Relaxed structures: Cr3Rh

In Cr3Rh, one Rh atom in 8 was replaced by Ni or Cu. All runs used one cell of 32 atoms, in which the atoms and the lattice relaxed.

Cr3Rh (Pm-3n), relaxed in r2SCAN+rVV10:
{"group": "Pm-3n", "cell": {"a": 4.582}, "sites": [["Cr", "6c", 0, 0.5, 0.25], ["Rh", "2a", 0, 0, 0]]}

Ni substituting for Rh in Cr3Rh (Pm-3n), 1 in 8, relaxed in r2SCAN:
{"group": "Im-3", "cell": {"a": 9.157}, "sites": [["Cr", "24g", 0, 0.2433, 0.1205], ["Cr", "24g", 0, 0.2505, 0.3778], ["Ni", "2a", 0, 0, 0], ["Rh", "6b", 0, 0, 0.5], ["Rh", "8c", 0.25, 0.25, 0.25]]}

Cu substituting for Rh in Cr3Rh (Pm-3n), 1 in 8, relaxed in r2SCAN:
{"group": "Im-3", "cell": {"a": 9.163}, "sites": [["Cr", "24g", 0, 0.2443, 0.1219], ["Cr", "24g", 0, 0.2502, 0.3769], ["Cu", "2a", 0, 0, 0], ["Rh", "6b", 0, 0, 0.5], ["Rh", "8c", 0.25, 0.25, 0.25]]}

Cu substituting for Rh in Cr3Rh (Pm-3n), 1 in 8, relaxed in PBEsol:
{"group": "Im-3", "cell": {"a": 9.122}, "sites": [["Cr", "24g", 0, 0.2452, 0.1224], ["Cr", "24g", 0, 0.2502, 0.3761], ["Cu", "2a", 0, 0, 0], ["Rh", "6b", 0, 0, 0.5], ["Rh", "8c", 0.25, 0.25, 0.25]]}

Cu substituting for Rh in Cr3Rh (Pm-3n), 1 in 8, relaxed in r2SCAN+rVV10:
{"group": "Im-3", "cell": {"a": 9.14}, "sites": [["Cr", "24g", 0, 0.2444, 0.1222], ["Cr", "24g", 0, 0.2502, 0.3766], ["Cu", "2a", 0, 0, 0], ["Rh", "6b", 0, 0, 0.5], ["Rh", "8c", 0.25, 0.25, 0.25]]}

Cu substituting for Rh in Cr3Rh (Pm-3n), 1 in 8, relaxed in HSE06:
{"group": "Im-3", "cell": {"a": 9.114}, "sites": [["Cr", "24g", 0, 0.2407, 0.1221], ["Cr", "24g", 0, 0.2483, 0.3776], ["Cu", "2a", 0, 0, 0], ["Rh", "6b", 0, 0, 0.5], ["Rh", "8c", 0.25, 0.25, 0.25]]}
